Relaxed structures: YInN2

A uniaxial stress strained YInN2 along [110]. Positive strain is tensile. Indices refer to the conventional cell of the ordered crystal (P4/nmm). On the cubic axes of the simpler crystal in which Y and In aren't told apart, [110] is of the type <100>. The atoms and the rest of the lattice relaxed, so that the only stress is the imposed one.

YInN2 (P4/nmm), -1.6% uniaxial strain along [110], relaxed in PBE (VASP):
{"group": "Cmme", "cell": {"a": 4.791, "b": 4.884, "c": 9.47}, "sites": [["In", "4g", 0, 0.25, 0.1214], ["N", "4g", 0, 0.25, 0.3751], ["N", "4g", 0, 0.25, 0.8828], ["Y", "4g", 0, 0.25, 0.6329]]}

YInN2 (P4/nmm), -0.8% uniaxial strain along [110], relaxed in PBE (VASP):
{"group": "Cmme", "cell": {"a": 4.83, "b": 4.876, "c": 9.445}, "sites": [["In", "4g", 0, 0.25, 0.1215], ["N", "4g", 0, 0.25, 0.375], ["N", "4g", 0, 0.25, 0.8829], ["Y", "4g", 0, 0.25, 0.6331]]}

YInN2 (P4/nmm), +0.8% uniaxial strain along [110], relaxed in PBE (VASP):
{"group": "Cmme", "cell": {"a": 4.862, "b": 4.908, "c": 9.397}, "sites": [["In", "4g", 0, 0.25, 0.8784], ["N", "4g", 0, 0.25, 0.117], ["N", "4g", 0, 0.25, 0.6253], ["Y", "4g", 0, 0.25, 0.3667]]}

YInN2 (P4/nmm), +1.6% uniaxial strain along [110], relaxed in PBE (VASP):
{"group": "Cmme", "cell": {"a": 4.855, "b": 4.947, "c": 9.374}, "sites": [["In", "4g", 0, 0.25, 0.8784], ["N", "4g", 0, 0.25, 0.1169], ["N", "4g", 0, 0.25, 0.6254], ["Y", "4g", 0, 0.25, 0.3666]]}

YInN2 (P4/nmm), +1.6% uniaxial strain along [110], other dimensions held, relaxed in PBE (VASP):
{"group": "Cmme", "cell": {"a": 4.869, "b": 4.947, "c": 9.42}, "sites": [["In", "4g", 0, 0.25, 0.8786], ["N", "4g", 0, 0.25, 0.1169], ["N", "4g", 0, 0.25, 0.6254], ["Y", "4g", 0, 0.25, 0.3666]]}
